Relaxed structures: CuSiP2

Biaxial strain was applied to CuSiP2 in the (001) plane. Positive strain is tensile. Indices refer to the conventional cell of the ordered crystal (I-42d). The atoms and the rest of the lattice relaxed, so that the only stress is the imposed one.

CuSiP2 (I-42d), -1.2% biaxial strain in the (001) plane, relaxed in PBE (GPAW):
{"group": "I-42d", "cell": {"a": 5.254, "c": 10.478}, "sites": [["Cu", "4a", 0, 0, 0], ["P", "8d", 0.2493, 0.25, 0.125], ["Si", "4b", 0, 0, 0.5]]}

CuSiP2 (I-42d), +1.2% biaxial strain in the (001) plane, relaxed in PBE (GPAW):
{"group": "I-42d", "cell": {"a": 5.381, "c": 10.175}, "sites": [["Cu", "4a", 0, 0, 0], ["P", "8d", 0.2489, 0.25, 0.625], ["Si", "4b", 0, 0, 0.5]]}

CuSiP2 (I-42d), +2.4% biaxial strain in the (001) plane, relaxed in PBE (GPAW):
{"group": "I-42d", "cell": {"a": 5.445, "c": 10.025}, "sites": [["Cu", "4a", 0, 0, 0], ["P", "8d", 0.2479, 0.25, 0.625], ["Si", "4b", 0, 0, 0.5]]}

CuSiP2 (I-42d), +2.4% biaxial strain in the (001) plane, other dimensions held, relaxed in PBE (GPAW):
{"group": "I-42d", "cell": {"a": 5.445, "c": 10.326}, "sites": [["Cu", "4a", 0, 0, 0], ["P", "8d", 0.2478, 0.25, 0.625], ["Si", "4b", 0, 0, 0.5]]}
